Trigonal Sb2Al5P4As3 from first principles

This crystal was modelled from In2Al5P4As3 (R3m; itself made from AlP by substitution) by replacing In by Sb.

Structure relaxed by r2SCAN in the program VASP. Relaxed separately: PBEsol (VASP) and the machine-learned potential PET-MAD-S 1.6.

Computing times, on virtual CPUs of a shared Intel Xeon server
Method | k-points | One run
r2SCAN (VASP) | 8×8×8 | 7.6 min on 4 CPUs
PBEsol (VASP) | 8×8×8 | 5.4 min on 2 CPUs
TPSS (VASP) | 8×8×8 | 63 min on 2 CPUs
MGGAC (VASP) | 8×8×8 | 8.8 min on 2 CPUs
HSE06 (VASP) | 5×5×5 | 40 min on 16 CPUs
PET-MAD-S 1.6 | n/a | under 1 s on 1 CPU
One run is the wall time to compute the 14-atom cell from scratch, at fixed geometry with those k-points, plus any analysis of its bands, orbitals and charges, which differs between methods.

A machine-learned potential finds that this structure, once disturbed, distorts and gains at least 72 meV per atom. The formation energy's elemental references include orthorhombic P. The density of states is a broadened average over interpolated bands, and can be 20% or more from the value at the Fermi level itself.

data_Sb2Al5P4As3
_symmetry_space_group_name_H-M 'R3m'
_symmetry_Int_Tables_number 160
_cell_length_a 3.923
_cell_length_b 3.923
_cell_length_c 75.954
_cell_angle_alpha 90
_cell_angle_beta 90
_cell_angle_gamma 120
loop_
_atom_site_label
_atom_site_fract_x
_atom_site_fract_y
_atom_site_fract_z
Al1 0 0 0.9966
Al2 0 0 0.4338
Al3 0 0 0.1442
Al4 0 0 0.8521
Al5 0 0 0.2889
P1 0 0 0.6719
P2 0 0 0.8201
P3 0 0 0.5278
P4 0 0 0.964
As1 0 0 0.4007
As2 0 0 0.1111
As3 0 0 0.2553
Sb1 0 0 0.7145
Sb2 0 0 0.5691

Property | Method and value
Formation energy (eV/atom) | r2SCAN gives −0.315, PBEsol gives −0.191, PET-MAD-S 1.6 gives −0.320
Volume per atom (Å³) | r2SCAN gives 24.10, PBEsol gives 23.77, PET-MAD-S 1.6 gives 24.22
Density of states within 0.4 eV of E_F (states/eV per atom) | r2SCAN gives 0.30, PBEsol gives 0.32

It has no band gap in r2SCAN.

At 0 K, PET-MAD-S 1.6 finds it unstable, with imaginary vibration at the zone centre (down to 31i cm⁻¹).